Orthorhombic Na4Au2SbAs from first principles

Na4Au2SbAs was modelled from Na2AgSb (Cmcm) by replacing 50% of the Sb by As in an ordered pattern, then replacing Ag by Au.

We optimised the atoms and lattice with plane-wave PBE in VASP, keeping the symmetry. We then ran the hybrid HSE06@PBE (GPAW) on the result. For comparison we relaxed it with the machine-learned potential PET-MAD-S 1.6.

Computing times, on virtual CPUs of a shared server
Method | k-points | One run
PBE (VASP) | 6×6×7 | not given
HSE06@PBE (GPAW) | 4×4×4 | 5.8 min on 4 CPUs
PET-MAD-S 1.6 | n/a | under 1 s on 1 CPU
One run is the wall time to compute the 8-atom cell from scratch, at fixed geometry with those k-points, plus any analysis of its bands, orbitals and charges, which differs between methods.

The crystal is orthorhombic (Amm2). Its primitive cell in POSCAR format:
Na4Au2SbAs
1.0
4.5817 -3.6799 0
4.5817 3.6799 0
0 0 5.8809
Na Au As Sb
4 2 1 1
Direct
0.663 0.9684 0.75
0.341 0.0107 0.25
0.0316 0.337 0.75
0.9893 0.659 0.25
0.4874 0.5126 0.9984
0.4874 0.5126 0.5016
0.2064 0.7936 0.75
0.7939 0.2061 0.25

Property | Method and value
Band gap (eV) | PBE gives 0.35, HSE06@PBE gives 0.76
Formation energy (eV/atom) | PBE gives −0.478, PET-MAD-S 1.6 gives −0.566
Volume per atom (Å³) | PBE gives 24.79, PET-MAD-S 1.6 gives 24.30
Bulk modulus (GPa) | PET-MAD-S 1.6 gives 26
Harmonic-mean hole mass (m_e) | PBE gives 0.30

In PBE the gap is direct; the valence edge is mainly As p, Sb p and Au d; the conduction edge is mainly Au p and Na s.

At 0 K, PET-MAD-S 1.6 finds no imaginary vibration in a supercell of 64 atoms.